Relaxed structures: Al2Cu

One point defect at a time was put into Al2Cu: Cu vacancy; Al-on-Cu antisite; C interstitial. The perfect cell has 24 atoms. Its lattice was held, and the atoms relaxed.

A neutral Cu vacancy in Al2Cu (Fm-3m), 24-atom cell, relaxed in PBEsol (Quantum ESPRESSO):
{"group": "Fm-3m", "cell": {"a": 11.44}, "sites": [["Al", "32f", 0.1235, 0.1235, 0.3765], ["Al", "32f", 0.1253, 0.1253, 0.1253], ["Cu", "4a", 0, 0, 0], ["Cu", "24d", 0, 0.25, 0.25]]}

A neutral Al-on-Cu antisite in Al2Cu (Fm-3m), 24-atom cell, relaxed in PBEsol (Quantum ESPRESSO):
{"group": "Fm-3m", "cell": {"a": 11.44}, "sites": [["Al", "4b", 0, 0, 0.5], ["Al", "32f", 0.1237, 0.1237, 0.1237], ["Al", "32f", 0.1313, 0.1313, 0.3687], ["Cu", "4a", 0, 0, 0], ["Cu", "24d", 0, 0.25, 0.25]]}

A neutral C interstitial in Al2Cu (Fm-3m), 24-atom cell, relaxed in PBEsol (Quantum ESPRESSO):
{"group": "I4mm", "cell": {"a": 8.089, "c": 11.44}, "sites": [["Al", "8d", 0, 0.2477, 0.371], ["Al", "8d", 0, 0.2489, 0.124], ["Al", "8d", 0, 0.2517, 0.6187], ["Al", "8d", 0, 0.262, 0.8792], ["C", "2a", 0, 0, 0.6143], ["Cu", "2a", 0, 0, 0.248], ["Cu", "2a", 0, 0, 0.7805], ["Cu", "4b", 0, 0.5, 0.2464], ["Cu", "8c", 0.2479, 0.2479, 0.9969]]}
